Relaxed structures: ZnSnO2

In ZnSnO2, every O atom was replaced by S or Se. Each began in the structure of ZnSnO2, and the atoms and the lattice relaxed within its symmetry.

ZnSnO2 (Imma), unstable to distortion according to a learned potential, relaxed in rev-vdW-DF2 (VASP):
{"group": "Imma", "cell": {"a": 5.488, "b": 5.571, "c": 9.032}, "sites": [["O", "8g", 0.25, 0.0059, 0.25], ["Sn", "4e", 0, 0.25, 0.3754], ["Zn", "4e", 0, 0.25, 0.7935]]}

ZnSnO2 (Imma), unstable to distortion according to a learned potential, relaxed in optB88-vdW (SIESTA):
{"group": "Imma", "cell": {"a": 5.527, "b": 5.613, "c": 8.875}, "sites": [["O", "8g", 0.25, 0.003, 0.25], ["Sn", "4e", 0, 0.25, 0.3796], ["Zn", "4e", 0, 0.25, 0.7972]]}

ZnSnS2 (Imma), unstable to distortion according to a learned potential, relaxed in optB88-vdW (SIESTA):
{"group": "Imma", "cell": {"a": 6.943, "b": 6.984, "c": 8.219}, "sites": [["S", "8g", 0.25, 0.0088, 0.25], ["Sn", "4e", 0, 0.25, 0.5993], ["Zn", "4e", 0, 0.25, 0.2043]]}

ZnSnSe2 (Imma), unstable to distortion according to a learned potential, relaxed in optB88-vdW (SIESTA):
{"group": "Imma", "cell": {"a": 7.279, "b": 7.349, "c": 8.304}, "sites": [["Se", "8g", 0.25, 0.0076, 0.25], ["Sn", "4e", 0, 0.25, 0.5903], ["Zn", "4e", 0, 0.25, 0.1995]]}
